Computed properties of NiZnTe (F-43m)

This crystal was derived from NiCuTe (F-43m) by replacing Cu by Zn.

Our DFT code relaxed the cell in r2SCAN, with our DFT code's soft PAW datasets, plane waves to 500 eV, Gaussian smearing of 0.1 eV. A copy was also relaxed with PBEsol (our DFT code).

Computing times, on virtual CPUs of a shared AMD EPYC server
Method | k-points | One run
r2SCAN (our DFT code) | 12×12×12 | 28 s on 1 CPU
PBEsol (our DFT code) | 12×12×12 | 20 s on 1 CPU
MGGAC (VASP) | 12×12×12 | not given
HSE06 (our DFT code) | 10×10×10 | 57 s on 4 CPUs
RPA@r2SCAN (VASP) | n/a | not given
PBEsol+DMFT (w2dynamics) | 18×18×18 | not given
One run is the wall time to compute the 3-atom cell from scratch, at fixed geometry with those k-points, plus any analysis of its bands, orbitals and charges, which differs between methods. The RPA's time for a cell covers about twenty starts of its program, on the primitive cell and several k-meshes, which count as one run. DMFT's k-points and times are for primitive cells, which can have fewer atoms, and one run covers its bands and all the iterations of its loop.

The properties listed below are for a state with no moment on Ni. The plasma energy is the unscreened one, from the bands' slopes on the Fermi surface, which was sampled on a fine grid of its own, and not on the k-mesh. It is not the plasmon's energy, which is shifted by transitions between bands. Among metals that have been measured, Drude fits to optical data mostly come within 10% of such values for simple and noble metals. They are up to about 40% lower for transition metals and their compounds, and lower still for strongly correlated ones. The resistivity is only the part that phonons cause in a perfect, ordered crystal, by the Boltzmann equation with harmonic phonons and no thermal expansion. In tests, half of 74 compounds measured 1.1 to 2 times r2SCAN's value, or 1.2 to 2.1 times PBEsol's, in part from their defects. A quarter measured more, carbides often several times as much, and a few about a third less than was computed.

{"space_group": "F-43m (No. 216)", "abc_angstrom": [5.954, 5.954, 5.954], "angles": [90, 90, 90], "sites": [["Ni", "4c", 0.25, 0.25, 0.25], ["Zn", "4a", 0, 0, 0], ["Te", "4b", 0, 0, 0.5]]}

Formation energy (eV/atom): r2SCAN gives −0.192, PBEsol gives −0.205
Volume per atom (Å³): r2SCAN gives 17.59, PBEsol gives 17.27
Resistivity from phonons at 300 K (mean over directions), in μΩ cm: r2SCAN gives 26.3, PBEsol gives 21.0
Drude plasma energy (mean over directions), in eV: r2SCAN gives 3.20, PBEsol gives 3.69

It has no band gap in r2SCAN, and the states at the Fermi level are mainly Ni d, Te p and Zn s. It has none in HSE06 either. Dynamical mean-field theory (PBEsol+DMFT in w2dynamics; U = 8.5 eV and J = 0.93 eV on Ni d; a static U of 2 eV on Te p) describes the paramagnet at 600 K. Such results depend on U and J, and some true Mott insulators stay metals. The paramagnet is a Fermi liquid. It has a mass enhancement of 1.2 and no large unscreened d moment.

At 0 K, r2SCAN finds no imaginary vibration in a supercell of 192 atoms. The RPA's numerical error is about 5 meV per atom in a crystal with a clear gap and 15 in one without, or at times three times that, so it doesn't resolve smaller differences. Its formation energies count from magnetic elements whose own energies can be 0.1 to 0.2 eV per atom off. In RPA@r2SCAN (VASP), at the r2SCAN geometry, this crystal's formation energy from the elements is −0.243 eV/atom.